Crystal record: Ho2MnGe3 (P6/mmm)

The starting structure is that of La2RhSi3 (P6/mmm), with La replaced by Ho, Rh replaced by Mn, and Si replaced by Ge.

Method
VASP relaxed the atoms and the lattice in PBE, with PBE PAW potentials (Mn_pv, Ge_d, Ho_3), a 520 eV cutoff, Gaussian smearing of 0.1 eV and 4×4×7 k-points along the computed cell's own vectors. The spins are collinear and spin–orbit coupling is left out, so no moment has an orbital part. An atom's moment is the part within a sphere round it, so the atoms' moments needn't add up to the cell's. In a test, such moments on V to Ni lay typically 0.2 to 0.4 μB from measured ordered moments. In a test, a search of spin orders like the one below ended with antiparallel spins for three in four known antiferromagnets, and with parallel ones for seven in eight ferromagnets.

Computing times, on virtual CPUs of a shared Intel Xeon server
Method | k-points | Work | Runs | Total CPU time
PBE (VASP) | 4×4×7 | 1 cell of 12 atoms, relaxed | 6 | 6.5 h
A total includes any relaxation, mostly from another method's geometry, and further runs for band edges, spin states, other properties or references, whose cells and meshes can differ.

The 4f electrons of Ho are frozen in the core, as in Ho³⁺, so no computed moment includes theirs. By Hund's rules the free ion has 10 μB, from spin and orbit together, and a crystal's field can lower that. The PBE formation energy is against the pure elements, each relaxed by the same method, and has no fitted corrections. In a test on known compounds, such values lay typically 0.05 eV per atom from measured enthalpies, and over 0.18 in one case of ten. It doesn't show whether the crystal is stable against other compounds.

Structure
The crystal is hexagonal (P6/mmm). Its 12-atom cell in fractional coordinates:
a, b, c = 8.426, 8.426, 3.919 Å; α, β, γ = 90°, 90°, 120°
Mn 0.6667 0.3333 0
Mn 0.3333 0.6667 0
Ge 0.3422 0.1711 0
Ge 0.8289 0.1711 0
Ge 0.1711 0.8289 0
Ge 0.8289 0.6578 0
Ge 0.6578 0.8289 0
Ge 0.1711 0.3422 0
Ho 0 0 0.5
Ho 0.5 0.5 0.5
Ho 0.5 0 0.5
Ho 0 0.5 0.5

Spin moments in μB, without the 4f electrons of Ho, in the same order of atoms:
PBE: 2.57 2.57 −0.03 −0.03 −0.03 −0.03 −0.03 −0.03 0.10 −0.15 −0.15 −0.15

Results
Net spin moment of the 12-atom cell, without the 4f electrons of Ho: PBE gives 4.65 μB
Formation energy: PBE gives −0.531 eV/atom
Volume: PBE gives 20.08 Å³ per atom

In PBE the state given has parallel spins, and no gap or one of under 0.1 eV. Its spins started with sizes of 4 μB on Mn. The crystal was first relaxed from a start with parallel spins, and two other patterns of signs were then tried at that geometry. The first state is the one given. The nearest other had antiparallel spins that cancel, and lay within 1 meV per atom of Mn of it, above or below. So small a difference leaves the true order open. The relaxation kept the symmetry of the atoms and their starting spins. Any distortions of under 0.02 Å were then averaged out.